Relaxed structures: Mg2AsBr

The amount of S in Mg2AsBr was varied, by putting it in place of one As atom in cells of 28 and 16 atoms. In each cell the atoms and the lattice relaxed.

Mg2AsBr (R3m), relaxed in PBEsol (VASP):
{"group": "R3m", "cell": {"a": 4.378, "c": 20.5}, "sites": [["As", "3a", 0, 0, 0.1341], ["Br", "3a", 0, 0, 0.6245], ["Mg", "3a", 0, 0, 0.014], ["Mg", "3a", 0, 0, 0.4774]]}

S substituting for As in Mg2AsBr (R3m), 14.3% S, relaxed in PBEsol (VASP):
{"group": "R3", "cell": {"a": 11.519, "c": 20.621}, "sites": [["As", "9b", 0.0505, 0.8091, 0.8164], ["As", "9b", 0.1448, 0.423, 0.1536], ["Br", "3a", 0, 0, 0.6607], ["Br", "9b", 0.045, 0.8127, 0.3264], ["Br", "9b", 0.1502, 0.436, 0.6624], ["Mg", "3a", 0, 0, 0.2779], ["Mg", "3a", 0, 0, 0.8044], ["Mg", "9b", 0.0497, 0.8116, 0.9364], ["Mg", "9b", 0.0542, 0.8144, 0.4743], ["Mg", "9b", 0.1411, 0.4281, 0.2737], ["Mg", "9b", 0.147, 0.4344, 0.8052], ["S", "3a", 0, 0, 0.162]]}

S substituting for As in Mg2AsBr (R3m), 25% S, relaxed in PBEsol (VASP):
{"group": "R3m", "cell": {"a": 8.672, "c": 20.669}, "sites": [["As", "9b", 0.1669, 0.3337, 0.4682], ["Br", "3a", 0, 0, 0.6249], ["Br", "9b", 0.1711, 0.3421, 0.9578], ["Mg", "3a", 0, 0, 0.0062], ["Mg", "3a", 0, 0, 0.4803], ["Mg", "9b", 0.1687, 0.3374, 0.8142], ["Mg", "9b", 0.1688, 0.3377, 0.3482], ["S", "3a", 0, 0, 0.1234]]}
